Relaxed structures: Ga3AlO6

In Ga3AlO6, every Al atom was replaced by Sc or In. Each began in the structure of Ga3AlO6, and the atoms and the lattice relaxed within its symmetry.

Ga3ScO6 (Cm), relaxed in PBE (VASP):
{"group": "Cm", "cell": {"a": 12.729, "b": 3.145, "c": 5.953, "beta": 103.15}, "sites": [["Ga", "2a", 0.0879, 0, 0.7903], ["Ga", "2a", 0.3448, 0, 0.6902], ["Ga", "2a", 0.4069, 0.5, 0.2048], ["O", "2a", 0.0052, 0.5, 0.7413], ["O", "2a", 0.1613, 0, 0.0973], ["O", "2a", 0.1766, 0, 0.5761], ["O", "2a", 0.3306, 0.5, 0.4429], ["O", "2a", 0.3413, 0.5, 0.8905], ["O", "2a", 0.4888, 0, 0.2513], ["Sc", "2a", 0.1566, 0.5, 0.3151]]}

Ga3InO6 (Cm), relaxed in PBE (VASP):
{"group": "Cm", "cell": {"a": 12.805, "b": 3.177, "c": 6.01, "beta": 102.89}, "sites": [["Ga", "2a", 0.096, 0, 0.7986], ["Ga", "2a", 0.1539, 0.5, 0.308], ["Ga", "2a", 0.4137, 0.5, 0.2071], ["In", "2a", 0.3442, 0, 0.6806], ["O", "2a", 0.0167, 0.5, 0.7536], ["O", "2a", 0.1571, 0, 0.1121], ["O", "2a", 0.1673, 0, 0.5531], ["O", "2a", 0.3223, 0.5, 0.4166], ["O", "2a", 0.3347, 0.5, 0.9103], ["O", "2a", 0.4942, 0, 0.2599]]}

Ga3ScO6 (Cm), held on the lattice of Ga3AlO6, relaxed in PBE (VASP):
{"group": "Cm", "cell": {"a": 12.309, "b": 3.04, "c": 5.839, "beta": 103.99}, "sites": [["Ga", "2a", 0.0986, 0, 0.7971], ["Ga", "2a", 0.1567, 0.5, 0.3089], ["Ga", "2a", 0.4085, 0.5, 0.2092], ["O", "2a", 0.0117, 0.5, 0.7502], ["O", "2a", 0.167, 0, 0.5485], ["O", "2a", 0.1681, 0, 0.1106], ["O", "2a", 0.3249, 0.5, 0.9047], ["O", "2a", 0.3261, 0.5, 0.4326], ["O", "2a", 0.4949, 0, 0.2475], ["Sc", "2a", 0.3435, 0, 0.6907]]}
